Relaxed structures: Zr3TaSe8

Sheets with different numbers of (100) layers were taken from layered Zr3TaSe8, stacked as in the bulk. Indices refer to the conventional cell of the ordered crystal (C2/m). On the hexagonal axes of the simpler crystal in which Zr and Ta aren't told apart, (100) is of the type {0001}. Each sheet stands free in vacuum, and its atoms and in-plane lattice relaxed.

Zr3TaSe8 (C2/m), relaxed in rVV10:
{"group": "C2/m", "cell": {"a": 14.029, "b": 3.737, "c": 12.975, "beta": 117.63}, "sites": [["Se", "4i", 0.1288, 0.5, 0.4874], ["Se", "4i", 0.1303, 0, 0.7251], ["Se", "4i", 0.1313, 0.5, 0.9805], ["Se", "4i", 0.1316, 0, 0.2347], ["Ta", "2c", 0, 0, 0.5], ["Zr", "2a", 0, 0, 0], ["Zr", "4i", 0.0002, 0.5, 0.2519]]}

Zr3TaSe8 (C2/m), relaxed in r2SCAN+D3(BJ)-ATM:
{"group": "C2/m", "cell": {"a": 14.047, "b": 3.701, "c": 12.862, "beta": 117.35}, "sites": [["Se", "4i", 0.1256, 0.5, 0.4863], ["Se", "4i", 0.1272, 0, 0.7231], ["Se", "4i", 0.1282, 0.5, 0.9788], ["Se", "4i", 0.1286, 0, 0.2333], ["Ta", "2c", 0, 0, 0.5], ["Zr", "2a", 0, 0, 0], ["Zr", "4i", 0.0004, 0.5, 0.2524]]}

A sheet of Zr3TaSe8 (C2/m), 1 layer, relaxed in r2SCAN+D3(BJ):
12
Lattice="3.7068 0 0 0 12.8702 0 0 0 16.2715" pbc="T T F"
Se 1.853 1.102 6.537
Se 0 10.697 6.525
Se 0 4.379 6.552
Se 1.853 7.414 6.571
Zr 0 0 8.136
Zr 1.853 3.242 8.148
Ta 0 6.435 8.136
Zr 1.853 9.628 8.124
Se 0 2.173 9.746
Se 1.853 5.456 9.701
Se 0 8.491 9.72
Se 1.853 11.768 9.735

A sheet of Zr3TaSe8 (C2/m), 1 layer, relaxed in rVV10:
12
Lattice="3.7414 0 0 0 12.9837 0 0 0 16.2715" pbc="T T F"
Se 1.871 1.108 6.506
Se 0 4.412 6.522
Se 1.871 7.486 6.541
Se 0 10.793 6.497
Zr 0 0 8.136
Zr 1.871 3.264 8.145
Ta 0 6.492 8.136
Zr 1.871 9.72 8.127
Se 1.871 5.498 9.731
Se 0 8.572 9.749
Se 0 2.191 9.774
Se 1.871 11.875 9.766

A sheet of Zr3TaSe8 (C2/m), 1 layer, relaxed in r2SCAN+D3(BJ)-ATM:
12
Lattice="3.7079 0 0 0 12.8774 0 0 0 16.2715" pbc="T T F"
Se 1.854 1.104 6.538
Se 0 10.704 6.526
Se 0 4.383 6.554
Se 1.854 7.419 6.571
Zr 0 0 8.136
Zr 1.854 3.244 8.149
Ta 0 6.439 8.136
Zr 1.854 9.634 8.123
Se 0 2.173 9.746
Se 1.854 5.458 9.7
Se 0 8.495 9.718
Se 1.854 11.774 9.733

A sheet of Zr3TaSe8 (C2/m), 2 layers, relaxed in r2SCAN+D3(BJ):
24
Lattice="3.7012 0 0 0 12.856 0 0 0 22.4861" pbc="T T F"
Se 1.851 1.105 6.524
Se 0 10.676 6.523
Se 0 4.385 6.556
Se 1.851 7.402 6.586
Zr 1.851 3.24 8.141
Zr 1.851 9.614 8.13
Zr 0 12.854 8.121
Ta 0 6.43 8.162
Se 0 2.162 9.736
Se 1.851 5.436 9.718
Se 0 8.484 9.732
Se 1.851 11.762 9.726
Se 1.851 1.148 12.754
Se 0 4.197 12.768
Se 1.851 7.471 12.75
Se 0 10.727 12.76
Ta 1.851 3.202 14.324
Zr 0 6.392 14.345
Zr 0 0.018 14.356
Zr 1.851 9.635 14.365
Se 0 2.23 15.9
Se 1.851 5.247 15.93
Se 0 8.528 15.962
Se 1.851 11.812 15.963

A sheet of Zr3TaSe8 (C2/m), 2 layers, relaxed in rVV10:
24
Lattice="3.7387 0 0 0 12.9784 0 0 0 22.4861" pbc="T T F"
Se 1.869 1.113 6.482
Se 0 4.423 6.517
Se 1.869 7.477 6.547
Se 0 10.778 6.483
Zr 1.869 3.265 8.126
Zr 1.869 9.711 8.12
Zr 0 12.975 8.11
Ta 0 6.494 8.157
Se 1.869 5.48 9.741
Se 1.869 11.876 9.748
Se 0 2.182 9.755
Se 0 8.573 9.754
Se 1.869 1.151 12.732
Se 0 4.243 12.745
Se 1.869 7.542 12.732
Se 0 10.826 12.738
Ta 1.869 3.23 14.329
Zr 0 0.012 14.366
Zr 0 6.459 14.36
Zr 1.869 9.727 14.376
Se 0 2.247 15.939
Se 1.869 5.301 15.969
Se 0 8.611 16.004
Se 1.869 11.924 16.003

A sheet of Zr3TaSe8 (C2/m), 2 layers, relaxed in r2SCAN+D3(BJ)-ATM:
24
Lattice="3.7046 0 0 0 12.8698 0 0 0 22.4861" pbc="T T F"
Se 1.852 1.106 6.51
Se 0 4.389 6.541
Se 0 10.688 6.506
Se 1.852 7.41 6.568
Zr 1.852 3.243 8.126
Ta 0 6.436 8.144
Zr 1.852 9.624 8.111
Zr 0 12.867 8.106
Se 0 2.163 9.72
Se 1.852 5.442 9.699
Se 0 8.492 9.712
Se 1.852 11.772 9.708
Se 1.852 1.151 12.774
Se 0 4.201 12.787
Se 1.852 7.479 12.766
Se 0 10.74 12.778
Ta 1.852 3.207 14.343
Zr 0 0.019 14.375
Zr 0 6.4 14.36
Zr 1.852 9.646 14.38
Se 0 2.232 15.918
Se 1.852 5.254 15.945
Se 0 8.537 15.976
Se 1.852 11.824 15.98
